Relaxed structures: LiAuAsCl

One point defect at a time was put into LiAuAsCl: Au-on-Cl antisite; As vacancy. The perfect cell has 32 atoms. Its lattice was held, and the atoms relaxed.

A neutral Au-on-Cl antisite in LiAuAsCl (Pmmn), 32-atom cell, relaxed in PBEsol:
32
Lattice="-9.5102 0 0 0 0 9.5257 4.7551 6.9583 4.7629" pbc="T T T"
As -7.118 0.211 0.595
As -2.393 0.211 0.595
As 0 0.169 3
Li -4.755 3.426 2.996
Cl -2.422 3.873 3.018
Cl 2.422 3.873 3.018
Au -7.048 0.896 3.069
Au -2.462 0.896 3.069
Li 0 3.722 3.056
Cl -4.755 3.063 5.358
Cl 0 3.098 5.358
Li -7.113 3.488 5.358
Li -2.398 3.488 5.358
Au 0 6.142 5.358
Au -4.755 6.302 5.358
Au -7.048 0.896 7.647
Au -2.462 0.896 7.647
As 0 0.169 7.717
Li -4.755 3.426 7.721
Li 0 3.722 7.66
Cl -2.422 3.873 7.699
Cl 2.422 3.873 7.699
As 0 6.757 7.833
Au 0 2.559 10.121
Cl -4.755 3.084 10.121
Li -2.458 3.731 10.121
Li 2.458 3.731 10.121
Au 0 5.371 10.121
Au -4.755 6.115 10.121
As -2.284 6.759 10.121
As 2.284 6.759 10.121
As 0 6.757 12.41

A neutral As vacancy in LiAuAsCl (Pmmn), 32-atom cell, relaxed in PBEsol:
31
Lattice="-9.5102 0 0 0 0 9.5257 4.7551 6.9583 4.7629" pbc="T T T"
As -7.145 0.004 0.607
As -2.39 0.022 0.607
As -4.72 0.027 3.031
Au -7.155 0.864 2.995
Au -2.375 0.888 3.018
Li -4.762 3.195 2.997
Li -0.006 3.729 2.985
Cl -2.431 3.876 2.983
Cl 2.41 3.857 2.951
Cl -0.044 3.113 5.326
As -7.146 0.026 5.369
Cl -4.738 3.113 5.414
Li 2.364 3.52 5.37
Li -2.391 3.935 5.37
Au -4.783 6.111 5.361
Au 0.003 6.111 5.379
As -0.059 0.023 7.707
Au -7.136 0.864 7.744
Au -2.405 0.882 7.717
Li -0.02 3.196 7.742
Li -4.774 3.729 7.754
Cl -2.351 3.876 7.757
Cl 2.319 3.857 7.789
As 4.701 6.934 7.8
Li -7.146 3.041 10.133
Cl -4.758 3.097 10.094
Li -2.39 3.526 10.132
Au -4.779 6.068 10.146
Au -0.001 6.069 10.116
Cl -0.024 3.096 10.171
As 0.027 6.932 12.464
